Relaxed structures: TaVN2

Biaxial strain was applied to TaVN2 in the (0001) plane. Positive strain is tensile. The atoms and the rest of the lattice relaxed, so that the only stress is the imposed one.

TaVN2 (P-6m2), relaxed in r2SCAN (VASP):
{"group": "P-6m2", "cell": {"a": 2.857, "c": 5.524}, "sites": [["N", "2i", "2/3", "1/3", 0.2362], ["Ta", "1b", 0, 0, 0.5], ["V", "1a", 0, 0, 0]]}

TaVN2 (P-6m2), -2% biaxial strain in the (0001) plane, relaxed in r2SCAN (VASP):
{"group": "P-6m2", "cell": {"a": 2.801, "c": 5.561}, "sites": [["N", "2i", "2/3", "1/3", 0.2345], ["Ta", "1b", 0, 0, 0.5], ["V", "1a", 0, 0, 0]]}

TaVN2 (P-6m2), -2% biaxial strain in the (0001) plane, relaxed in PBEsol (VASP):
{"group": "P-6m2", "cell": {"a": 2.783, "c": 5.534}, "sites": [["N", "2i", "2/3", "1/3", 0.2337], ["Ta", "1b", 0, 0, 0.5], ["V", "1a", 0, 0, 0]]}

TaVN2 (P-6m2), -1% biaxial strain in the (0001) plane, relaxed in r2SCAN (VASP):
{"group": "P-6m2", "cell": {"a": 2.829, "c": 5.542}, "sites": [["N", "2i", "2/3", "1/3", 0.2353], ["Ta", "1b", 0, 0, 0.5], ["V", "1a", 0, 0, 0]]}

TaVN2 (P-6m2), -1% biaxial strain in the (0001) plane, relaxed in PBEsol (VASP):
{"group": "P-6m2", "cell": {"a": 2.812, "c": 5.514}, "sites": [["N", "2i", "2/3", "1/3", 0.2345], ["Ta", "1b", 0, 0, 0.5], ["V", "1a", 0, 0, 0]]}

TaVN2 (P-6m2), +1% biaxial strain in the (0001) plane, relaxed in r2SCAN (VASP):
{"group": "P-6m2", "cell": {"a": 2.887, "c": 5.507}, "sites": [["N", "2i", "2/3", "1/3", 0.237], ["Ta", "1b", 0, 0, 0.5], ["V", "1a", 0, 0, 0]]}

TaVN2 (P-6m2), +1% biaxial strain in the (0001) plane, relaxed in PBEsol (VASP):
{"group": "P-6m2", "cell": {"a": 2.869, "c": 5.476}, "sites": [["N", "2i", "2/3", "1/3", 0.2362], ["Ta", "1b", 0, 0, 0.5], ["V", "1a", 0, 0, 0]]}

TaVN2 (P-6m2), +2% biaxial strain in the (0001) plane, relaxed in r2SCAN (VASP):
{"group": "P-6m2", "cell": {"a": 2.915, "c": 5.491}, "sites": [["N", "2i", "2/3", "1/3", 0.2379], ["Ta", "1b", 0, 0, 0.5], ["V", "1a", 0, 0, 0]]}

TaVN2 (P-6m2), +2% biaxial strain in the (0001) plane, relaxed in PBEsol (VASP):
{"group": "P-6m2", "cell": {"a": 2.897, "c": 5.46}, "sites": [["N", "2i", "2/3", "1/3", 0.2371], ["Ta", "1b", 0, 0, 0.5], ["V", "1a", 0, 0, 0]]}

TaVN2 (P-6m2), +2% biaxial strain in the (0001) plane, other dimensions held, relaxed in r2SCAN (VASP):
{"group": "P-6m2", "cell": {"a": 2.915, "c": 5.521}, "sites": [["N", "2i", "2/3", "1/3", 0.238], ["Ta", "1b", 0, 0, 0.5], ["V", "1a", 0, 0, 0]]}

TaVN2 (P-6m2), +2% biaxial strain in the (0001) plane, other dimensions held, relaxed in PBEsol (VASP):
{"group": "P-6m2", "cell": {"a": 2.897, "c": 5.494}, "sites": [["N", "2i", "2/3", "1/3", 0.2371], ["Ta", "1b", 0, 0, 0.5], ["V", "1a", 0, 0, 0]]}
